Relaxed structures: MoC

The outermost plane of C on both faces of a (10-10) film of MoC was replaced by P or As. The film has 12 atoms in its cell. They relaxed, at the in-plane lattice that an earlier step gave it.

A (10-10) film of MoC, about 8 Å thick, relaxed in PBE (CP2K):
12
Lattice="2.8857 0 0 0 5.6762 0 0 0 19.6682" pbc="T T F"
C 0 4.257 6.705
Mo 1.443 2.896 7.344
Mo 1.443 5.618 7.344
C 0 1.419 8.123
C 1.443 4.257 8.964
Mo 0 0 9.834
Mo 0 2.838 9.834
C 1.443 1.419 10.704
C 0 4.257 11.545
Mo 1.443 0.058 12.324
Mo 1.443 2.78 12.324
C 0 1.419 12.963

A (10-10) film of MoC, about 8 Å thick, with P for the outermost C, relaxed in PBE (CP2K):
12
Lattice="2.8857 0 0 0 5.6762 0 0 0 19.1238" pbc="T T F"
P 0 4.257 5.661
Mo 1.443 0.015 7.128
Mo 1.443 2.823 7.128
C 0 1.419 7.826
C 1.443 4.257 8.628
Mo 0 0 9.562
Mo 0 2.838 9.562
C 1.443 1.419 10.496
C 0 4.257 11.298
Mo 1.443 2.853 11.995
Mo 1.443 5.661 11.995
P 0 1.419 13.463

A (10-10) film of MoC, about 8 Å thick, with As for the outermost C, relaxed in PBE (CP2K):
12
Lattice="2.8857 0 0 0 5.6762 0 0 0 19.1238" pbc="T T F"
As 0 4.257 5.393
Mo 1.443 0.016 7.143
Mo 1.443 2.822 7.143
C 0 1.419 7.789
C 1.443 4.257 8.636
Mo 0 0 9.562
Mo 0 2.838 9.562
C 1.443 1.419 10.488
C 0 4.257 11.335
Mo 1.443 2.854 11.98
Mo 1.443 5.66 11.98
As 0 1.419 13.731
